Relaxed structures: Sn2Ge3SeTe4

Films of Sn2Ge3SeTe4 with (11-20) faces were cut to different thicknesses. Each has the bulk's composition, and bare surfaces. Indices refer to the conventional cell of the ordered crystal (R3m). The in-plane lattice was held at the bulk's, and all atoms relaxed.

Sn2Ge3SeTe4 (R3m), relaxed in HSE06:
{"group": "R3m", "cell": {"a": 4.241, "c": 55.248}, "sites": [["Ge", "3a", 0, 0, 0.2011], ["Ge", "3a", 0, 0, 0.5989], ["Ge", "3a", 0, 0, 0.9967], ["Se", "3a", 0, 0, 0.1063], ["Sn", "3a", 0, 0, 0.399], ["Sn", "3a", 0, 0, 0.7988], ["Te", "3a", 0, 0, 0.304], ["Te", "3a", 0, 0, 0.5084], ["Te", "3a", 0, 0, 0.7016], ["Te", "3a", 0, 0, 0.9062]]}

Sn2Ge3SeTe4 (R3m), relaxed in PBEsol:
{"group": "R3m", "cell": {"a": 4.223, "c": 52.801}, "sites": [["Ge", "3a", 0, 0, 0.002], ["Ge", "3a", 0, 0, 0.3998], ["Ge", "3a", 0, 0, 0.7977], ["Se", "3a", 0, 0, 0.8955], ["Sn", "3a", 0, 0, 0.2004], ["Sn", "3a", 0, 0, 0.5993], ["Te", "3a", 0, 0, 0.095], ["Te", "3a", 0, 0, 0.2995], ["Te", "3a", 0, 0, 0.4928], ["Te", "3a", 0, 0, 0.6971]]}

Sn2Ge3SeTe4 (R3m), relaxed in r2SCAN:
{"group": "R3m", "cell": {"a": 4.248, "c": 55.779}, "sites": [["Ge", "3a", 0, 0, 0.2008], ["Ge", "3a", 0, 0, 0.5986], ["Ge", "3a", 0, 0, 0.9964], ["Se", "3a", 0, 0, 0.1068], ["Sn", "3a", 0, 0, 0.3989], ["Sn", "3a", 0, 0, 0.7988], ["Te", "3a", 0, 0, 0.3041], ["Te", "3a", 0, 0, 0.5085], ["Te", "3a", 0, 0, 0.7019], ["Te", "3a", 0, 0, 0.9063]]}

The (11-20) surface of Sn2Ge3SeTe4 (R3m), 4.3 Å film, relaxed in HSE06:
20
Lattice="18.5642 0.0267 0 -0.9794 7.2804 0 0 0 15.1685" pbc="T T F"
Sn 14.796 0.931 6.459
Sn 10.482 4.844 6.548
Te 1.481 1.553 6.565
Te 4.693 4.361 6.561
Te 15.839 6.037 6.627
Te 7.945 7.236 6.706
Ge 6.968 1.94 6.82
Ge -0.422 3.616 6.819
Ge 2.782 6.411 6.842
Se 12.44 3.081 7.223
Se 11.95 6.721 7.946
Ge 3.272 2.771 8.327
Ge 6.478 5.58 8.349
Ge -0.911 7.256 8.35
Te 16.329 2.397 8.542
Te 8.434 3.596 8.463
Te 5.182 0.72 8.607
Sn 10.972 1.203 8.621
Te 0.991 5.193 8.604
Sn 14.307 4.571 8.709

The (11-20) surface of Sn2Ge3SeTe4 (R3m), 4.3 Å film, relaxed in PBEsol:
20
Lattice="17.7689 -0.0695 0 -0.9752 7.2486 0 0 0 15.1685" pbc="T T F"
Te 1.478 1.467 6.429
Te 4.541 4.311 6.42
Sn 14.1 0.829 6.503
Te 15.182 5.8 6.541
Sn 9.893 4.81 6.551
Te 7.639 7.19 6.561
Ge 6.604 2.035 6.927
Ge -0.453 3.61 6.916
Ge 2.589 6.447 6.955
Se 11.924 2.908 7.141
Se 11.437 6.533 8.028
Ge 3.076 2.823 8.213
Ge 6.117 5.659 8.242
Ge -0.941 7.234 8.253
Sn 10.381 1.186 8.618
Te 15.669 2.175 8.628
Te 8.127 3.566 8.608
Te 5.028 0.686 8.749
Sn 13.612 4.453 8.666
Te 0.991 5.091 8.74

The (11-20) surface of Sn2Ge3SeTe4 (R3m), 4.3 Å film, relaxed in r2SCAN:
20
Lattice="18.7401 0.0454 0 -0.9814 7.2951 0 0 0 15.1685" pbc="T T F"
Sn 14.953 0.976 6.444
Sn 10.612 4.844 6.534
Te 1.479 1.565 6.578
Te 4.727 4.372 6.578
Te 15.974 6.087 6.62
Te 8.024 7.258 6.731
Ge 7.049 1.928 6.814
Ge -0.423 3.614 6.821
Ge 2.819 6.409 6.834
Se 12.559 3.118 7.279
Se 12.068 6.766 7.89
Ge 3.31 2.762 8.335
Ge -0.914 7.262 8.348
Te 8.515 3.61 8.438
Ge 6.558 5.575 8.355
Te 16.465 2.439 8.549
Te 5.218 0.725 8.591
Sn 11.102 1.197 8.634
Te 0.988 5.212 8.591
Sn 14.463 4.623 8.725

The (11-20) surface of Sn2Ge3SeTe4 (R3m), 6.5 Å film, relaxed in HSE06 (doubtful: the cell's symmetry or starting geometry may have kept it from a lower structure):
30
Lattice="18.5642 0.0267 0 -0.9794 7.2804 0 0 0 17.3349" pbc="T T F"
Te 8.767 0.077 6.588
Sn 14.839 0.587 6.614
Te 15.78 5.91 6.564
Te 1.426 1.488 6.669
Se 12.216 3.061 6.688
Ge -0.263 3.379 6.749
Te 4.646 4.436 6.659
Sn 10.652 5.053 6.676
Ge 7.152 2.004 6.826
Ge 2.932 6.298 6.785
Te 5.255 0.79 8.667
Sn 10.826 1.612 8.668
Te 16.425 2.244 8.668
Ge 3.102 2.952 8.668
Te 8.598 3.828 8.667
Sn 14.137 4.424 8.669
Te 1.035 5.113 8.667
Ge 6.341 5.925 8.668
Se 12.105 6.707 8.668
Ge 17.422 7.304 8.668
Ge 7.151 2.004 10.508
Ge 2.931 6.298 10.549
Se 12.215 3.061 10.649
Ge -0.264 3.379 10.585
Te 8.766 0.077 10.747
Sn 14.839 0.588 10.722
Te 1.426 1.488 10.666
Te 4.646 4.437 10.676
Sn 10.651 5.053 10.659
Te 15.78 5.911 10.773

The (11-20) surface of Sn2Ge3SeTe4 (R3m), 6.5 Å film, relaxed in PBEsol (doubtful: the cell's symmetry or starting geometry may have kept it from a lower structure):
30
Lattice="17.7689 -0.0695 0 -0.9752 7.2486 0 0 0 17.3349" pbc="T T F"
Te 8.476 0.074 6.591
Sn 14.114 0.476 6.556
Sn 10.171 5.004 6.63
Te 15.115 5.791 6.562
Te 1.397 1.478 6.676
Se 11.771 3.005 6.691
Te 4.49 4.412 6.663
Ge 6.817 2.001 6.842
Ge -0.355 3.348 6.762
Ge 2.724 6.267 6.786
Te 5 0.749 8.667
Sn 10.364 1.506 8.667
Te 15.62 2.074 8.667
Ge 2.963 2.907 8.667
Te 8.218 3.773 8.666
Sn 13.496 4.294 8.669
Te 0.914 5.055 8.668
Ge 6.069 5.847 8.667
Se 11.499 6.594 8.67
Ge 16.631 7.136 8.668
Ge 6.816 2.002 10.491
Ge 2.725 6.268 10.549
Se 11.769 3.004 10.646
Ge -0.355 3.348 10.573
Te 8.475 0.075 10.743
Te 1.397 1.479 10.659
Te 4.491 4.413 10.671
Sn 10.167 5.001 10.706
Sn 14.117 0.479 10.781
Te 15.116 5.792 10.775

The (11-20) surface of Sn2Ge3SeTe4 (R3m), 6.5 Å film, relaxed in r2SCAN (doubtful: the cell's symmetry or starting geometry may have kept it from a lower structure):
30
Lattice="18.7401 0.0454 0 -0.9814 7.2951 0 0 0 17.3349" pbc="T T F"
Te 8.824 0.085 6.584
Sn 14.981 0.618 6.615
Te 15.912 5.938 6.556
Te 1.42 1.489 6.661
Se 12.316 3.082 6.691
Te 4.669 4.446 6.652
Sn 10.761 5.087 6.683
Ge 7.219 2.018 6.834
Ge -0.261 3.386 6.751
Ge 2.963 6.314 6.79
Te 5.317 0.792 8.667
Sn 10.962 1.624 8.668
Te 16.592 2.268 8.668
Ge 3.168 2.945 8.667
Te 8.7 3.849 8.668
Sn 14.311 4.442 8.668
Te 1.062 5.122 8.667
Ge 6.44 5.928 8.668
Se 12.239 6.752 8.669
Ge 17.623 7.322 8.668
Ge 7.218 2.018 10.501
Ge 2.963 6.314 10.545
Se 12.316 3.081 10.645
Ge -0.26 3.386 10.584
Sn 14.982 0.619 10.721
Te 1.42 1.489 10.673
Te 4.669 4.446 10.682
Sn 10.761 5.086 10.653
Te 8.824 0.085 10.751
Te 15.913 5.938 10.779

The (11-20) surface of Sn2Ge3SeTe4 (R3m), 8.7 Å film, relaxed in HSE06:
40
Lattice="18.5642 0.0267 0 -0.9794 7.2804 0 0 0 19.5012" pbc="T T F"
Te 8.909 0.054 6.547
Te 1.501 1.516 6.535
Te 4.7 4.422 6.535
Te 15.85 5.931 6.511
Sn 14.769 0.728 6.571
Sn 10.5 4.96 6.623
Ge 7 2.002 6.826
Se 12.356 3.027 6.784
Ge -0.341 3.534 6.809
Ge 2.828 6.404 6.872
Ge 3.273 2.814 8.315
Ge 6.481 5.724 8.301
Se 11.94 6.692 8.272
Ge -0.938 7.206 8.303
Sn 10.908 1.378 8.434
Te 16.392 2.318 8.547
Te 8.412 3.67 8.522
Sn 14.239 4.426 8.485
Te 5.212 0.765 8.639
Te 1.012 5.152 8.63
Te 1.5 1.512 10.871
Te 4.72 4.405 10.863
Te 8.9 0.031 10.981
Sn 14.727 0.788 11.016
Te 15.9 5.96 10.953
Sn 10.417 5.02 11.069
Ge 6.969 2.084 11.202
Se 12.428 3.054 11.231
Ge -0.45 3.566 11.198
Ge 2.782 6.455 11.186
Ge 3.315 2.764 12.63
Ge 6.509 5.643 12.676
Se 11.866 6.67 12.718
Ge -0.833 7.175 12.691
Sn 10.988 1.321 12.879
Sn 14.278 4.37 12.931
Te 5.187 0.783 12.967
Te 16.339 2.292 12.989
Te 8.417 3.695 12.956
Te 1.009 5.158 12.966

The (11-20) surface of Sn2Ge3SeTe4 (R3m), 8.7 Å film, relaxed in PBEsol:
40
Lattice="17.7689 -0.0695 0 -0.9752 7.2486 0 0 0 19.5012" pbc="T T F"
Te 8.562 0.037 6.491
Te 1.47 1.459 6.502
Te 4.515 4.378 6.505
Te 15.184 5.747 6.471
Se 11.857 2.923 6.643
Sn 14.069 0.595 6.73
Sn 9.991 4.954 6.741
Ge 6.664 2.034 6.934
Ge -0.386 3.523 6.915
Ge 2.638 6.402 6.987
Ge 3.081 2.821 8.316
Ge 6.143 5.747 8.301
Ge 16.794 7.093 8.303
Sn 10.402 1.396 8.428
Sn 13.527 4.265 8.445
Se 11.413 6.531 8.552
Te 15.716 2.141 8.695
Te 8.089 3.635 8.686
Te 5.035 0.734 8.784
Te 0.977 5.072 8.777
Te 1.466 1.449 10.725
Te 4.548 4.36 10.718
Te 8.576 0.012 10.815
Te 15.228 5.765 10.807
Se 11.9 2.907 10.949
Sn 14.015 0.641 11.057
Sn 9.914 5.02 11.073
Ge 6.631 2.124 11.2
Ge 17.281 3.469 11.199
Ge 2.593 6.447 11.186
Ge 3.125 2.779 12.515
Ge 6.176 5.66 12.568
Ge -0.874 7.148 12.587
Sn 10.478 1.33 12.76
Sn 13.581 4.219 12.771
Se 11.369 6.547 12.859
Te 5.003 0.756 12.997
Te 15.671 2.123 13.031
Te 8.074 3.662 13.011
Te 0.982 5.084 13

The (11-20) surface of Sn2Ge3SeTe4 (R3m), 8.7 Å film, relaxed in r2SCAN:
40
Lattice="18.7401 0.0454 0 -0.9814 7.2951 0 0 0 19.5012" pbc="T T F"
Sn 14.911 0.758 6.542
Te 1.505 1.529 6.535
Te 4.735 4.437 6.535
Te 15.987 5.974 6.518
Te 8.987 0.064 6.559
Sn 10.618 4.974 6.604
Ge 7.075 1.997 6.811
Se 12.463 3.056 6.839
Ge -0.334 3.537 6.794
Ge 2.866 6.411 6.857
Se 12.057 6.736 8.229
Ge 3.322 2.812 8.31
Ge 6.557 5.724 8.291
Ge -0.925 7.217 8.294
Sn 11.025 1.377 8.451
Te 16.533 2.35 8.527
Te 8.488 3.684 8.49
Sn 14.405 4.47 8.513
Te 5.251 0.766 8.62
Te 1.018 5.166 8.607
Te 1.506 1.519 10.893
Te 4.759 4.413 10.882
Te 8.977 0.037 11.014
Sn 14.894 0.823 10.988
Te 16.04 5.998 10.973
Sn 10.532 5.026 11.051
Ge 7.046 2.077 11.211
Ge -0.436 3.569 11.206
Ge 2.829 6.459 11.191
Se 12.546 3.09 11.273
Ge 3.355 2.764 12.645
Ge 6.582 5.645 12.691
Se 11.972 6.706 12.663
Ge -0.827 7.185 12.706
Sn 11.108 1.328 12.898
Te 8.495 3.713 12.943
Te 5.223 0.79 12.967
Te 16.477 2.327 12.983
Sn 14.419 4.407 12.96
Te 1.012 5.177 12.966
